Relaxed structures: BaIn2Te4

In BaIn2Te4, one Te atom in 16 (site 1 of 2) was replaced by P, Se or Sb. All runs used one cell of 28 atoms, in which the atoms and the lattice relaxed.

BaIn2Te4 (Cccm), relaxed in HSE06:
{"group": "Cccm", "cell": {"a": 7.215, "b": 12.22, "c": 12.33}, "sites": [["Ba", "4a", 0, 0, 0.25], ["In", "8l", 0.0018, 0.2634, 0.5], ["Te", "8k", 0.25, 0.25, 0.3245], ["Te", "8l", 0.229, 0.0748, 0]]}

BaIn2Te4 (Cccm), relaxed in PBEsol:
{"group": "Cccm", "cell": {"a": 7.109, "b": 11.95, "c": 12.072}, "sites": [["Ba", "4a", 0, 0, 0.25], ["In", "8l", 0.0019, 0.2621, 0.5], ["Te", "8k", 0.25, 0.25, 0.3186], ["Te", "8l", 0.2315, 0.0687, 0]]}

P substituting for Te (site 1 of 2) in BaIn2Te4 (Cccm), 1 in 16, spin-polarized, relaxed in HSE06:
28
Lattice="7.1953 0.0062 0 -0.0105 -12.121 0 -3.5924 6.0574 -12.3167" pbc="T T T"
Te 1.896 -5.147 -12.301
In -0.072 -3.138 -12.277
In -3.531 -2.925 -12.277
Te 1.696 -0.91 -12.301
Te -1.649 0.879 -12.286
In 3.585 2.869 -12.277
In 0.018 3.195 -12.277
Te -1.944 5.178 -12.286
P -1.801 -3.032 -10.387
Te 1.801 3.032 -10.111
Ba 3.554 -6.033 -9.234
Ba 0.039 -0.025 -9.234
Te 1.796 -3.029 -8.331
Te -1.796 3.029 -8.333
In -0.022 -8.927 -6.163
Te 1.939 -6.947 -6.164
Te 5.245 -5.163 -6.172
In 0.012 -3.196 -6.163
In 3.58 -2.862 -6.163
Te -1.652 -0.894 -6.172
Te 1.654 0.89 -6.164
In 3.615 2.869 -6.163
Te 5.389 -9.086 -4.001
Te 1.796 -3.029 -3.993
Ba 3.594 -6.081 -3.066
Ba -0.001 0.024 -3.066
Te 1.791 -9.089 -2.209
Te 5.394 -3.026 -2.129

P substituting for Te (site 1 of 2) in BaIn2Te4 (Cccm), 1 in 16, spin-polarized, relaxed in PBEsol (doubtful):
28
Lattice="6.9851 -0.041 0 0.069 -11.8646 0 -3.5271 5.9528 -12.0738" pbc="T T T"
Te 1.871 -5.128 -12.063
Te 1.656 -0.824 -12.063
In 3.457 2.835 -12.064
In 0.001 3.077 -12.064
In -0.087 -3.104 -11.87
In -3.371 -2.808 -11.87
P -1.729 -2.956 -9.951
Te 1.729 2.956 -9.853
Ba 3.655 -5.833 -9.118
Ba -0.128 -0.12 -9.118
Te 1.764 -2.976 -8.272
Te -1.764 2.976 -8.286
In 0.039 -8.776 -6.064
Te 1.926 -6.717 -6.09
In 0.035 -3.073 -6.058
In 3.492 -2.879 -6.058
Te 1.601 0.764 -6.09
In 3.488 2.823 -6.064
Te 5.156 -5.184 -6.022
Te -1.629 -0.769 -6.022
Te 5.291 -8.929 -3.844
Te 1.764 -2.976 -3.832
Ba 3.513 -5.991 -3.01
Ba 0.014 0.038 -3.01
Te 5.256 -2.997 -2.214
Te 1.798 -8.909 -2.149
Te 1.849 -5.17 -0.032
Te 1.678 -0.783 -0.032

P substituting for Te (site 1 of 2) in BaIn2Te4 (Cccm), 1 in 16, spin-polarized, relaxed in r2SCAN:
28
Lattice="7.2097 -0.0004 0 0.0007 -12.1373 0 -3.6052 6.0689 -12.3206" pbc="T T T"
Te 1.898 -5.159 -12.301
In -0.072 -3.142 -12.263
In -3.532 -2.926 -12.263
Te 1.707 -0.909 -12.301
Te -1.676 0.874 -12.296
In 3.589 2.885 -12.283
In 0.015 3.183 -12.283
Te -1.929 5.195 -12.296
P -1.802 -3.034 -10.368
Te 1.802 3.034 -10.11
Ba 3.58 -6.035 -9.241
Ba 0.025 -0.034 -9.241
Te 1.803 -3.034 -8.348
Te -1.803 3.034 -8.345
In -0.013 -8.956 -6.167
Te 1.933 -6.95 -6.171
Te 5.279 -5.182 -6.176
In 0.016 -3.18 -6.168
In 3.59 -2.889 -6.168
Te -1.674 -0.887 -6.176
Te 1.672 0.881 -6.171
In 3.618 2.887 -6.167
Te 5.408 -9.103 -3.996
Te 1.803 -3.034 -3.988
Ba 3.606 -6.095 -3.069
Ba 0 0.026 -3.069
Te 1.803 -9.103 -2.203
Te 5.407 -3.035 -2.141

Se substituting for Te (site 1 of 2) in BaIn2Te4 (Cccm), 1 in 16, relaxed in HSE06:
28
Lattice="7.1874 -0.0247 0 0.0419 -12.1652 0 -3.6146 6.0949 -12.309" pbc="T T T"
Te 1.951 -5.171 -12.263
In -0.032 -3.208 -12.253
In -3.54 -2.863 -12.253
Te 1.663 -0.924 -12.263
In 3.565 2.868 -12.293
In 0.008 3.202 -12.293
Se -1.786 -3.035 -10.301
Te 1.786 3.035 -10.128
Ba 3.697 -6.028 -9.254
Ba -0.083 -0.067 -9.254
Te 1.807 -3.047 -8.325
Te -1.807 3.047 -8.337
In 0.02 -8.963 -6.171
Te 1.985 -6.986 -6.172
Te 5.26 -5.196 -6.152
In 0.031 -3.196 -6.151
In 3.583 -2.899 -6.151
Te -1.646 -0.899 -6.152
Te 1.63 0.891 -6.172
In 3.595 2.868 -6.171
Te 5.422 -9.142 -4
Te 1.807 -3.047 -3.98
Ba 3.621 -6.106 -3.07
Ba -0.006 0.011 -3.07
Te 5.401 -3.06 -2.158
Te 1.828 -9.13 -2.136
Te 1.947 -5.19 -0.011
Te 1.667 -0.905 -0.011

Se substituting for Te (site 1 of 2) in BaIn2Te4 (Cccm), 1 in 16, relaxed in PBEsol:
28
Lattice="7.0833 -0.0277 0 0.0474 -11.8926 0 -3.5653 5.9602 -12.0552" pbc="T T T"
Te 1.912 -5.129 -12.014
In -0.028 -3.126 -11.998
In -3.49 -2.807 -11.998
Te 1.653 -0.831 -12.014
In 3.511 2.821 -12.035
In 0.007 3.112 -12.035
Se -1.759 -2.966 -10.018
Te 1.759 2.966 -9.843
Ba 3.657 -5.888 -9.064
Ba -0.092 -0.072 -9.064
Te 1.783 -2.98 -8.225
Te -1.783 2.98 -8.238
Te 1.946 -6.757 -6.051
Te 1.619 0.797 -6.051
In 0.024 -8.777 -6.044
Te 5.21 -5.155 -6.019
In 0.034 -3.102 -6.024
In 3.532 -2.858 -6.024
Te -1.645 -0.805 -6.019
In 3.541 2.817 -6.044
Te 5.348 -8.94 -3.848
Te 1.783 -2.98 -3.826
Ba 3.571 -5.969 -3.008
Ba -0.005 0.009 -3.008
Te 1.806 -8.926 -2.157
Te 5.324 -2.994 -2.18
Te 1.899 -5.148 -0.016
Te 1.667 -0.813 -0.016

Se substituting for Te (site 1 of 2) in BaIn2Te4 (Cccm), 1 in 16, relaxed in r2SCAN:
28
Lattice="7.1991 -0.0254 0 0.043 -12.1945 0 -3.6211 6.11 -12.3164" pbc="T T T"
Te 1.941 -5.19 -12.268
In -0.031 -3.204 -12.254
In -3.547 -2.881 -12.254
Te 1.68 -0.92 -12.268
In 3.571 2.89 -12.3
In 0.007 3.195 -12.3
Se -1.789 -3.042 -10.291
Te 1.789 3.042 -10.125
Ba 3.708 -6.04 -9.26
Ba -0.087 -0.07 -9.26
Te 1.811 -3.055 -8.347
Te -1.811 3.055 -8.349
In 0.022 -9 -6.172
Te 1.971 -6.997 -6.175
Te 5.29 -5.215 -6.159
In 0.031 -3.186 -6.162
In 3.59 -2.924 -6.162
Te -1.669 -0.895 -6.159
Te 1.65 0.887 -6.175
In 3.599 2.89 -6.172
Te 5.432 -9.165 -3.992
Te 1.811 -3.055 -3.981
Ba 3.627 -6.121 -3.073
Ba -0.006 0.011 -3.073
Te 5.41 -3.068 -2.167
Te 1.832 -9.152 -2.139
Te 1.933 -5.21 -0.012
Te 1.688 -0.9 -0.012

Sb substituting for Te (site 1 of 2) in BaIn2Te4 (Cccm), 1 in 16, spin-polarized, relaxed in HSE06:
28
Lattice="7.2308 0.0431 0 -0.073 -12.1845 0 -3.5789 6.0707 -12.3149" pbc="T T T"
In -0.048 -3.115 -12.311
In -3.604 -2.999 -12.311
Te -1.63 0.889 -12.28
In 3.624 2.902 -12.302
In 0.028 3.211 -12.302
Te -1.949 5.182 -12.28
Sb -1.826 -3.057 -10.104
Te 1.826 3.057 -10.138
Ba 3.441 -6.112 -9.23
Ba 0.138 0.041 -9.23
Te 1.789 -3.035 -8.327
Te -1.789 3.035 -8.319
In -0.072 -8.968 -6.153
Te 5.248 -5.157 -6.188
In -0.013 -3.22 -6.169
In 3.591 -2.851 -6.169
Te -1.669 -0.913 -6.188
In 3.651 2.897 -6.153
Te 1.896 -6.99 -6.148
Te 1.683 0.919 -6.148
Te 5.368 -9.106 -3.997
Te 1.789 -3.035 -4.009
Ba 3.576 -6.087 -3.076
Ba 0.003 0.016 -3.076
Te 1.753 -9.128 -2.207
Te 5.405 -3.014 -2.145
Te 5.443 -11.256 -0.041
Te 5.294 -6.957 -0.041

Sb substituting for Te (site 1 of 2) in BaIn2Te4 (Cccm), 1 in 16, spin-polarized, relaxed in PBEsol:
28
Lattice="7.1111 0.0376 0 -0.064 -11.9095 0 -3.5235 5.936 -12.0343" pbc="T T T"
In -3.528 -2.975 -11.986
In -0.059 -2.998 -11.986
Te -1.633 0.79 -12.017
In 3.562 2.862 -12.03
In 0.025 3.111 -12.03
Te -1.89 5.146 -12.017
Te 1.794 2.987 -9.842
Sb -1.794 -2.987 -9.744
Ba 3.413 -5.96 -9.041
Ba 0.11 0.024 -9.041
Te 1.762 -2.968 -8.221
Te -1.762 2.968 -8.212
Te 5.183 -5.119 -6.055
Te -1.66 -0.817 -6.055
In -0.064 -8.784 -6.019
Te 1.852 -6.757 -6.013
In -0.008 -3.128 -6.03
In 3.531 -2.808 -6.03
Te 1.672 0.821 -6.013
In 3.587 2.848 -6.019
Te 5.285 -8.904 -3.835
Te 1.762 -2.968 -3.841
Ba 3.523 -5.955 -3.009
Ba 0 0.019 -3.009
Te 1.73 -8.923 -2.204
Te 5.317 -2.949 -2.184
Te 5.31 -11.075 -0.034
Te 5.261 -6.733 -0.034

Sb substituting for Te (site 1 of 2) in BaIn2Te4 (Cccm), 1 in 16, spin-polarized, relaxed in r2SCAN:
28
Lattice="7.2442 0.0397 0 -0.0673 -12.206 0 -3.5885 6.0832 -12.3327" pbc="T T T"
In -0.049 -3.104 -12.323
In -3.607 -3.019 -12.323
Te -1.652 0.884 -12.303
In 3.629 2.92 -12.321
In 0.026 3.203 -12.321
Te -1.936 5.199 -12.303
Sb -1.828 -3.061 -10.112
Te 1.828 3.061 -10.149
Ba 3.458 -6.117 -9.248
Ba 0.13 0.034 -9.248
Te 1.794 -3.042 -8.338
Te -1.794 3.042 -8.341
In -0.066 -8.999 -6.166
Te 1.887 -6.996 -6.161
Te 5.276 -5.175 -6.192
In -0.011 -3.21 -6.17
In 3.6 -2.873 -6.17
Te -1.688 -0.908 -6.192
Te 1.701 0.913 -6.161
In 3.655 2.915 -6.166
Te 5.383 -9.125 -4.001
Te 1.794 -3.042 -4
Ba 3.586 -6.102 -3.081
Ba 0.002 0.019 -3.081
Te 1.761 -9.145 -2.214
Te 5.416 -3.022 -2.157
Te 5.437 -11.283 -0.04
Te 5.328 -6.967 -0.04
